Relaxed structures from a DFT study of Ta on Ga's site in GaP (F-43m)

They can include metastable forms and reference structures, such as a clean host or a free molecule. Learned potentials proposed many of the starting structures, and made any amorphous part.

A periodic cell (Ga26P27Ta, charge -1, net moment 1 μB), relaxed in DD-RSH-CAM:
54
Lattice="-8.178 0 8.178 0 8.178 8.178 -8.178 8.178 0" pbc="T T T"
Ga -0.008 2.747 2.749
P -4.091 4.093 4.087
P -6.818 6.816 4.079
P -9.551 9.535 4.071
Ga -2.738 2.705 5.44
Ga -8.183 8.185 5.437
Ga -5.454 5.462 5.452
Ga -8.181 13.623 5.469
P -6.815 4.095 6.811
P -9.543 6.823 6.811
P -4.083 6.815 6.818
P -12.285 9.536 6.803
P -6.813 9.54 6.811
P -9.552 12.248 6.804
Ta -8.18 0.081 8.173
Ga -5.434 2.739 8.175
Ga -8.181 5.456 8.175
Ga -10.918 8.185 8.171
Ga -5.442 8.184 8.18
Ga -8.18 10.906 8.176
Ga -2.752 10.919 8.177
Ga -10.887 13.619 8.182
Ga -5.471 13.618 8.167
P -9.546 4.096 9.54
P -12.278 6.816 9.533
P -6.818 6.823 9.54
P -9.545 9.54 9.541
P -4.076 9.536 9.549
P -6.808 12.248 9.548
P -12.27 12.284 9.539
P -9.5 14.977 9.491
P -14.957 9.602 9.59
Ga -10.907 5.463 10.899
Ga -5.447 5.468 10.91
Ga -13.617 8.192 10.915
Ga -8.177 8.185 10.914
Ga -10.903 10.921 10.897
Ga -5.445 10.882 10.912
Ga -8.181 13.625 10.881
Ga -10.875 16.3 10.872
P -9.542 6.816 12.272
P -6.808 9.535 12.282
P -12.269 9.568 12.264
P -14.996 12.29 12.27
P -9.545 12.292 12.257
P -12.27 15.029 12.263
Ga -10.922 8.191 13.615
Ga -13.636 10.921 13.63
Ga -8.177 10.927 13.598
Ga -10.915 13.648 13.616
Ga -13.661 16.299 13.658
P -9.587 9.609 14.936
P -12.268 12.285 14.987
P -15.039 14.973 15.036

A periodic cell (Ga26P27Ta, charge -2), relaxed in DD-RSH-CAM:
54
Lattice="-8.178 0 8.178 0 8.178 8.178 -8.178 8.178 0" pbc="T T T"
Ga -5.463 8.176 2.718
Ga -8.168 10.9 2.739
P -4.097 4.077 4.082
P -6.83 6.793 4.069
P -9.556 9.525 4.062
Ga -8.19 8.168 5.424
Ga -2.746 8.175 5.434
Ga -10.923 10.863 5.438
Ga -5.461 5.45 5.452
Ga -8.162 13.607 5.486
P -6.817 4.079 6.806
P -9.553 6.807 6.805
P -4.078 6.793 6.818
P -12.299 9.524 6.803
P -6.817 9.52 6.804
P -9.56 12.226 6.8
Ga -5.5 13.612 8.145
Ta -8.198 0.089 8.153
Ga -8.186 5.438 8.171
Ga -10.935 8.168 8.166
Ga -5.437 8.168 8.175
Ga -13.622 10.899 8.193
Ga -8.186 10.888 8.171
Ga -2.756 10.91 8.155
Ga -10.865 13.614 8.201
P -9.551 4.079 9.539
P -12.291 6.794 9.526
P -6.82 6.809 9.537
P -9.554 9.52 9.54
P -4.071 9.523 9.541
P -6.813 12.227 9.544
P -12.269 12.28 9.53
P -9.468 14.993 9.467
P -14.976 9.572 9.564
Ga -10.908 5.449 10.894
Ga -8.183 8.168 10.92
Ga -10.917 10.909 10.895
Ga -5.45 10.861 10.904
Ga -13.619 13.636 10.913
Ga -8.211 13.609 10.862
Ga -10.859 16.278 10.852
P -9.542 6.792 12.277
P -12.282 9.543 12.253
P -6.815 9.524 12.282
P -15 12.28 12.263
P -9.558 12.28 12.252
P -12.276 15.041 12.257
Ga -13.64 10.908 13.619
Ga -8.199 10.913 13.598
Ga -10.934 13.638 13.604
Ga -13.683 16.278 13.67
P -9.602 9.597 14.928
P -12.286 12.279 14.981
P -15.071 14.99 15.054

A periodic cell (Ga26P27Ta, charge -4), relaxed in DD-RSH-CAM:
54
Lattice="-8.178 0 8.178 0 8.178 8.178 -8.178 8.178 0" pbc="T T T"
Ga -6.007 7.593 2.181
Ga -0.218 2.548 2.557
Ga -5.444 2.754 2.733
P -4.06 4.109 4.118
P -9.622 9.512 4.129
P -6.868 6.702 4.16
Ga -8.187 8.17 5.438
Ga -5.383 5.511 5.5
Ga -10.856 10.936 5.498
P -12.228 9.515 6.736
P -6.824 4.162 6.757
P -9.572 6.809 6.787
P -6.817 9.543 6.808
P -9.502 12.35 6.848
P -3.985 6.873 6.854
Ga -5.582 2.586 7.975
Ga -8.194 5.471 8.165
Ga -10.921 8.172 8.173
Ga -5.424 8.194 8.181
Ga -8.169 10.929 8.187
Ga -10.786 13.743 8.32
Ta -15.805 8.752 8.725
P -12.292 12.227 9.404
P -9.605 4.16 9.529
P -12.202 6.708 9.492
P -6.815 6.819 9.542
P -9.547 9.542 9.541
P -9.317 15.207 9.51
P -4.061 9.567 9.555
P -6.803 12.311 9.553
P -14.405 9.995 10.117
Ga -8.175 8.193 10.934
Ga -11.056 10.83 10.904
Ga -13.681 13.492 10.861
Ga -8.288 13.621 10.907
Ga -10.888 16.28 10.876
Ga -10.858 5.511 10.969
P -12.325 9.35 12.211
P -15.142 12.21 12.227
P -9.628 12.201 12.227
P -12.326 14.936 12.208
P -6.801 9.568 12.295
P -9.505 6.87 12.37
Ga -13.636 10.832 13.473
Ga -10.947 13.596 13.59
Ga -13.659 16.283 13.645
Ga -10.811 8.394 13.722
Ga -8.241 10.911 13.66
Ga -16.211 13.736 13.733
P -12.315 12.202 14.906
P -9.334 9.54 15.199
P -15.028 15.202 15.206
Ga -13.63 13.626 16.246
Ga -10.88 10.912 16.286

A periodic cell (Ga26P27Ta, charge -3, net moment 1 μB), relaxed in DD-RSH-CAM:
54
Lattice="-8.178 0 8.178 0 8.178 8.178 -8.178 8.178 0" pbc="T T T"
Ga -6.052 7.622 2.13
Ga -5.443 2.731 2.733
Ga -0.084 2.793 2.779
P -4.069 4.098 4.108
P -6.882 6.725 4.128
P -9.567 9.539 4.084
Ga -8.182 8.179 5.437
Ga -5.407 5.503 5.47
Ga -10.884 10.894 5.472
P -6.805 4.139 6.782
P -9.554 6.818 6.803
P -4.018 6.852 6.837
P -12.274 9.541 6.79
P -6.812 9.545 6.806
P -9.528 12.298 6.826
Ga -5.398 2.797 8.098
Ga -8.176 5.467 8.18
Ga -10.92 8.179 8.175
Ga -5.427 8.194 8.176
Ga -8.171 10.922 8.187
Ga -10.782 13.728 8.259
Ta -15.974 8.599 8.557
P -12.23 6.728 9.477
P -6.807 6.829 9.548
P -9.55 9.543 9.546
P -12.212 12.323 9.514
P -9.331 15.109 9.488
P -9.573 4.137 9.55
P -4.057 9.547 9.559
P -6.802 12.289 9.553
P -14.604 9.977 9.934
Ga -10.886 5.502 10.947
Ga -8.178 8.193 10.93
Ga -11.028 10.816 10.94
Ga -13.627 13.605 10.908
Ga -8.282 13.576 10.92
Ga -10.843 16.277 10.855
P -12.406 9.34 12.126
P -9.52 6.851 12.337
P -6.796 9.549 12.298
P -9.614 12.185 12.272
P -15.018 12.32 12.321
P -12.27 15.016 12.263
Ga -13.593 10.815 13.505
Ga -10.912 8.333 13.619
Ga -10.923 13.604 13.613
Ga -8.204 10.89 13.665
Ga -16.274 13.726 13.747
Ga -13.679 16.278 13.691
P -12.263 12.184 14.923
P -9.444 9.494 15.085
P -15.045 15.106 15.199
Ga -10.866 10.887 16.327
Ga -13.613 13.577 16.253

A periodic cell (Ga26P27Ta, charge -2, net moment 2 μB), relaxed in DD-RSH-CAM:
54
Lattice="-8.178 0 8.178 0 8.178 8.178 -8.178 8.178 0" pbc="T T T"
Ga -5.448 8.176 2.733
Ga -8.162 10.908 2.751
P -4.086 4.085 4.091
P -6.82 6.803 4.077
P -9.547 9.528 4.069
Ga -8.176 8.179 5.437
Ga -2.732 8.154 5.443
Ga -10.912 10.869 5.446
Ga -5.453 5.457 5.459
Ga -8.149 13.628 5.494
P -6.809 4.079 6.815
P -9.541 6.817 6.815
P -4.073 6.797 6.831
P -12.291 9.527 6.808
P -6.807 9.537 6.816
P -9.55 12.245 6.805
Ta -8.22 0.197 8.135
Ga -8.178 5.443 8.178
Ga -10.92 8.179 8.178
Ga -5.433 8.177 8.183
Ga -13.609 10.905 8.198
Ga -8.173 10.91 8.182
Ga -2.762 10.92 8.177
Ga -10.855 13.629 8.21
Ga -5.495 13.632 8.155
P -9.433 15.003 9.446
P -9.541 4.08 9.547
P -12.283 6.804 9.533
P -6.811 6.813 9.544
P -9.541 9.537 9.547
P -12.26 12.282 9.546
P -4.061 9.522 9.557
P -14.935 9.58 9.608
P -6.797 12.246 9.56
Ga -10.901 5.457 10.899
Ga -8.174 8.177 10.921
Ga -10.908 10.909 10.918
Ga -5.438 10.864 10.917
Ga -13.613 13.636 10.92
Ga -8.199 13.633 10.866
Ga -10.839 16.26 10.853
P -9.527 6.796 12.279
P -12.263 9.534 12.27
P -6.799 9.522 12.292
P -14.984 12.283 12.274
P -9.547 12.294 12.259
P -12.265 15.036 12.269
Ga -13.615 10.909 13.625
Ga -8.175 10.924 13.589
Ga -10.917 13.637 13.617
Ga -13.684 16.26 13.692
P -9.655 9.649 14.87
P -12.274 12.291 14.991
P -15.093 15.001 15.096

A periodic cell (Ga26P27Ta, charge -1, net moment 3 μB), relaxed in DD-RSH-CAM:
54
Lattice="-8.178 0 8.178 0 8.178 8.178 -8.178 8.178 0" pbc="T T T"
Ga -5.446 8.17 2.736
P -4.087 4.087 4.091
P -6.818 6.812 4.091
P -9.541 9.541 4.083
Ga -2.736 8.156 5.438
Ga -5.456 5.454 5.459
Ga -8.176 8.182 5.45
Ga -10.898 10.9 5.459
P -6.81 4.076 6.816
P -9.539 6.812 6.816
P -4.086 6.809 6.824
P -12.275 9.541 6.815
P -6.81 9.548 6.815
P -9.539 12.275 6.816
Ta -8.21 0.076 8.147
Ga -8.177 5.441 8.178
Ga -10.907 8.181 8.179
Ga -5.448 8.181 8.18
Ga -13.629 10.898 8.2
Ga -8.176 10.916 8.18
Ga -10.889 13.64 8.198
P -9.539 4.076 9.547
P -12.267 6.814 9.538
P -6.814 6.81 9.543
P -9.542 9.548 9.544
P -4.079 9.537 9.546
P -12.265 12.267 9.535
P -6.812 12.276 9.545
P -9.519 14.987 9.535
P -14.949 9.535 9.588
Ga -10.898 5.454 10.898
Ga -8.177 8.182 10.906
Ga -16.334 10.898 10.907
Ga -10.91 10.908 10.919
Ga -5.454 10.899 10.9
Ga -13.625 13.623 10.907
Ga -8.187 13.641 10.897
Ga -10.887 16.331 10.894
P -9.53 6.806 12.266
P -12.264 9.531 12.269
P -6.809 9.538 12.275
P -14.995 12.267 12.266
P -9.536 12.274 12.268
P -12.265 15.005 12.269
Ga -13.616 10.908 13.624
Ga -8.185 10.911 13.616
Ga -16.335 13.638 13.641
Ga -10.905 13.622 13.63
Ga -13.642 16.331 13.646
P -9.624 9.588 14.907
P -12.269 12.274 15.002
P -15.004 14.988 15.012
Ga -10.915 10.912 16.347
Ga -13.642 13.643 16.347
